Pt2STe3 (C2/m)

The starting structure is a calculated one from the Alexandria database (agm005691688).

r2SCAN+D3(BJ): meta-GGA DFT (our DFT code), gave the structure
HSE06+D3(BJ): hybrid DFT (our DFT code), at the r2SCAN+D3(BJ) geometry
rVV10: plane-wave DFT (our DFT code), relaxed for itself

Computing times, on virtual CPUs of a shared AMD EPYC server
Method | k-points | One run
r2SCAN+D3(BJ) (our DFT code) | 8×8×8 | 2 min on 4 CPUs
r2SCAN+D3(BJ) (VASP) | 8×8×8 | not given
rVV10 (our DFT code) | 8×8×8 | 2.4 min on 2 CPUs
r2SCAN-L (VASP) | 8×8×8 | not given
r2SCAN+D3(BJ)-ATM+SOC (our DFT code) | 8×8×8 | 3.8 min on 12 CPUs
HSE06+D3(BJ) (our DFT code) | 8×8×8 | 2.7 min on 16 CPUs
One run is the wall time to compute the 12-atom cell from scratch, at fixed geometry with those k-points, plus any analysis of its bands, orbitals and charges, which differs between methods.

The formation energy's elemental references include the S8 molecule. HSE06+D3(BJ) tends to make a metal's bands too wide and its moments too large, so a GGA is often nearer to measurement. The density of states is a broadened average over interpolated bands, and can be 20% or more from the value at the Fermi level itself.

data_Pt2STe3
_symmetry_space_group_name_H-M 'C2/m'
_symmetry_Int_Tables_number 12
_cell_length_a 16.029
_cell_length_b 3.861
_cell_length_c 12.364
_cell_angle_alpha 90
_cell_angle_beta 126.04
_cell_angle_gamma 90
loop_
_atom_site_label
_atom_site_fract_x
_atom_site_fract_y
_atom_site_fract_z
S1 0.4431 0 0.279
Te1 0.0724 0 0.188
Te2 0.1783 0 0.5447
Te3 0.6896 0 0.0571
Pt1 0.1189 0 0.877
Pt2 0.6241 0 0.3654

Property | r2SCAN+D3(BJ) | HSE06+D3(BJ) | rVV10
Formation energy (eV/atom) | −0.381 | n/a | −0.303
Volume per atom (Å³) | 25.78 | n/a | 26.70
Density of states within 0.4 eV of E_F (states/eV per atom) | 0.23 | 0.16 | 0.33

It has no band gap in r2SCAN+D3(BJ), and the states at the Fermi level are mainly Te p and Pt d. It has none in HSE06+D3(BJ) either.